Relaxed structures: LiHfIrSi

In LiHfIrSi, every Si atom was replaced by Ge, Sn or Pb. Each began in the structure of LiHfIrSi, and the atoms and the lattice relaxed within its symmetry.

LiHfIrSi (F-43m), relaxed in vdW-DF-cx (SIESTA):
{"group": "F-43m", "cell": {"a": 6.156}, "sites": [["Hf", "4c", 0.25, 0.25, 0.25], ["Ir", "4b", 0, 0, 0.5], ["Li", "4a", 0, 0, 0], ["Si", "4d", 0.25, 0.25, 0.75]]}

LiHfIrGe (F-43m), relaxed in vdW-DF-cx (SIESTA):
{"group": "F-43m", "cell": {"a": 6.229}, "sites": [["Ge", "4d", 0.25, 0.25, 0.75], ["Hf", "4c", 0.25, 0.25, 0.25], ["Ir", "4b", 0, 0, 0.5], ["Li", "4a", 0, 0, 0]]}

LiHfIrSn (F-43m), relaxed in vdW-DF-cx (SIESTA):
{"group": "F-43m", "cell": {"a": 6.426}, "sites": [["Hf", "4c", 0.25, 0.25, 0.25], ["Ir", "4b", 0, 0, 0.5], ["Li", "4a", 0, 0, 0], ["Sn", "4d", 0.25, 0.25, 0.75]]}

LiHfIrPb (F-43m), relaxed in PBEsol (Quantum ESPRESSO):
{"group": "F-43m", "cell": {"a": 6.485}, "sites": [["Hf", "4c", 0.25, 0.25, 0.25], ["Ir", "4b", 0, 0, 0.5], ["Li", "4a", 0, 0, 0], ["Pb", "4d", 0.25, 0.25, 0.75]]}

LiHfIrPb (F-43m), relaxed in LDA (GPAW):
{"group": "F-43m", "cell": {"a": 6.42}, "sites": [["Hf", "4c", 0.25, 0.25, 0.25], ["Ir", "4b", 0, 0, 0.5], ["Li", "4a", 0, 0, 0], ["Pb", "4d", 0.25, 0.25, 0.75]]}

LiHfIrPb (F-43m), relaxed in MS2 (GPAW):
{"group": "F-43m", "cell": {"a": 6.467}, "sites": [["Hf", "4c", 0.25, 0.25, 0.25], ["Ir", "4b", 0, 0, 0.5], ["Li", "4a", 0, 0, 0], ["Pb", "4d", 0.25, 0.25, 0.75]]}

LiHfIrPb (F-43m), relaxed in vdW-DF-cx (SIESTA):
{"group": "F-43m", "cell": {"a": 6.517}, "sites": [["Hf", "4c", 0.25, 0.25, 0.25], ["Ir", "4b", 0, 0, 0.5], ["Li", "4a", 0, 0, 0], ["Pb", "4d", 0.25, 0.25, 0.75]]}

LiHfIrGe (F-43m), held on the lattice of LiHfIrSi, relaxed in r2SCAN (VASP):
{"group": "F-43m", "cell": {"a": 6.141}, "sites": [["Ge", "4d", 0.25, 0.25, 0.75], ["Hf", "4c", 0.25, 0.25, 0.25], ["Ir", "4b", 0, 0, 0.5], ["Li", "4a", 0, 0, 0]]}

LiHfIrGe (F-43m), held on the lattice of LiHfIrSi, relaxed in PBEsol (Quantum ESPRESSO):
{"group": "F-43m", "cell": {"a": 6.131}, "sites": [["Ge", "4d", 0.25, 0.25, 0.75], ["Hf", "4c", 0.25, 0.25, 0.25], ["Ir", "4b", 0, 0, 0.5], ["Li", "4a", 0, 0, 0]]}

LiHfIrGe (F-43m), held on the lattice of LiHfIrSi, relaxed in LDA (GPAW):
{"group": "F-43m", "cell": {"a": 6.08}, "sites": [["Ge", "4d", 0.25, 0.25, 0.75], ["Hf", "4c", 0.25, 0.25, 0.25], ["Ir", "4b", 0, 0, 0.5], ["Li", "4a", 0, 0, 0]]}

LiHfIrGe (F-43m), held on the lattice of LiHfIrSi, relaxed in MS2 (GPAW):
{"group": "F-43m", "cell": {"a": 6.127}, "sites": [["Ge", "4d", 0.25, 0.25, 0.75], ["Hf", "4c", 0.25, 0.25, 0.25], ["Ir", "4b", 0, 0, 0.5], ["Li", "4a", 0, 0, 0]]}

LiHfIrGe (F-43m), held on the lattice of LiHfIrSi, relaxed in vdW-DF-cx (SIESTA):
{"group": "F-43m", "cell": {"a": 6.157}, "sites": [["Ge", "4d", 0.25, 0.25, 0.75], ["Hf", "4c", 0.25, 0.25, 0.25], ["Ir", "4b", 0, 0, 0.5], ["Li", "4a", 0, 0, 0]]}
